Relaxed structures: Mn3Al10

In Mn3Al10, one Al atom in 20 (12-fold site) was replaced by Co, Ni or As. All runs used one cell of 26 atoms, in which the atoms and the lattice relaxed.

Co substituting for Al (12-fold site) in Mn3Al10 (P63/mmc), 1 in 20, spin-polarized, relaxed in PBEsol:
{"group": "P-3m1", "cell": {"a": 7.39, "c": 7.771}, "sites": [["Al", "1b", 0, 0, 0.5], ["Al", "6i", 0.0859, 0.5429, 0.2443], ["Al", "6i", 0.1923, 0.3845, 0.9371], ["Al", "6i", 0.1992, 0.3984, 0.565], ["Co", "1a", 0, 0, 0], ["Mn", "6i", 0.1195, 0.239, 0.2495]]}

Co substituting for Al (12-fold site) in Mn3Al10 (P63/mmc), 1 in 20, spin-polarized, relaxed in r2SCAN (doubtful):
{"group": "P-3m1", "cell": {"a": 7.515, "c": 7.776}, "sites": [["Al", "1b", 0, 0, 0.5], ["Al", "6i", 0.0858, 0.5429, 0.2465], ["Al", "6i", 0.1992, 0.3984, 0.9377], ["Al", "6i", 0.2058, 0.4115, 0.5632], ["Co", "1a", 0, 0, 0], ["Mn", "6i", 0.1172, 0.2344, 0.251]]}

Co substituting for Al (12-fold site) in Mn3Al10 (P63/mmc), 1 in 20, spin-polarized, relaxed in HSE06 (doubtful):
{"group": "P-3m1", "cell": {"a": 7.704, "c": 7.867}, "sites": [["Al", "1b", 0, 0, 0.5], ["Al", "6i", 0.0824, 0.5412, 0.2472], ["Al", "6i", 0.2048, 0.4097, 0.9363], ["Al", "6i", 0.2093, 0.4187, 0.565], ["Co", "1a", 0, 0, 0], ["Mn", "6i", 0.1176, 0.2352, 0.2457]]}

Ni substituting for Al (12-fold site) in Mn3Al10 (P63/mmc), 1 in 20, spin-polarized, relaxed in PBEsol:
{"group": "P-3m1", "cell": {"a": 7.392, "c": 7.776}, "sites": [["Al", "1b", 0, 0, 0.5], ["Al", "6i", 0.0859, 0.5429, 0.2465], ["Al", "6i", 0.193, 0.386, 0.9368], ["Al", "6i", 0.1995, 0.3991, 0.5646], ["Mn", "6i", 0.1196, 0.2392, 0.2497], ["Ni", "1a", 0, 0, 0]]}

Ni substituting for Al (12-fold site) in Mn3Al10 (P63/mmc), 1 in 20, spin-polarized, relaxed in r2SCAN (doubtful):
{"group": "P-3m1", "cell": {"a": 7.528, "c": 7.776}, "sites": [["Al", "1b", 0, 0, 0.5], ["Al", "6i", 0.0856, 0.5428, 0.2461], ["Al", "6i", 0.1981, 0.3962, 0.9376], ["Al", "6i", 0.2069, 0.4138, 0.5643], ["Mn", "6i", 0.1179, 0.2357, 0.2547], ["Ni", "1a", 0, 0, 0]]}

Ni substituting for Al (12-fold site) in Mn3Al10 (P63/mmc), 1 in 20, spin-polarized, relaxed in HSE06 (doubtful):
{"group": "P-3m1", "cell": {"a": 7.683, "c": 7.881}, "sites": [["Al", "1b", 0, 0, 0.5], ["Al", "6i", 0.0825, 0.5412, 0.2462], ["Al", "6i", 0.2041, 0.4082, 0.9368], ["Al", "6i", 0.2091, 0.4181, 0.5658], ["Mn", "6i", 0.1177, 0.2355, 0.2486], ["Ni", "1a", 0, 0, 0]]}

As substituting for Al (12-fold site) in Mn3Al10 (P63/mmc), 1 in 20, spin-polarized, relaxed in PBEsol:
{"group": "P-3m1", "cell": {"a": 7.468, "c": 7.628}, "sites": [["Al", "1b", 0, 0, 0.5], ["Al", "6i", 0.0851, 0.5425, 0.251], ["Al", "6i", 0.1978, 0.3956, 0.565], ["Al", "6i", 0.2021, 0.4042, 0.9356], ["As", "1a", 0, 0, 0], ["Mn", "6i", 0.1223, 0.2447, 0.2445]]}

As substituting for Al (12-fold site) in Mn3Al10 (P63/mmc), 1 in 20, spin-polarized, relaxed in r2SCAN (doubtful):
{"group": "P-3m1", "cell": {"a": 7.522, "c": 7.748}, "sites": [["Al", "1b", 0, 0, 0.5], ["Al", "6i", 0.0857, 0.5429, 0.2507], ["Al", "6i", 0.2024, 0.4048, 0.5621], ["Al", "6i", 0.2064, 0.4128, 0.9377], ["As", "1a", 0, 0, 0], ["Mn", "6i", 0.1186, 0.2373, 0.2462]]}

As substituting for Al (12-fold site) in Mn3Al10 (P63/mmc), 1 in 20, spin-polarized, relaxed in HSE06 (doubtful):
{"group": "P-3m1", "cell": {"a": 7.837, "c": 7.794}, "sites": [["Al", "1b", 0, 0, 0.5], ["Al", "6i", 0.0832, 0.5416, 0.2501], ["Al", "6i", 0.2088, 0.4176, 0.5663], ["Al", "6i", 0.2126, 0.4253, 0.9357], ["As", "1a", 0, 0, 0], ["Mn", "6i", 0.1202, 0.2404, 0.2502]]}
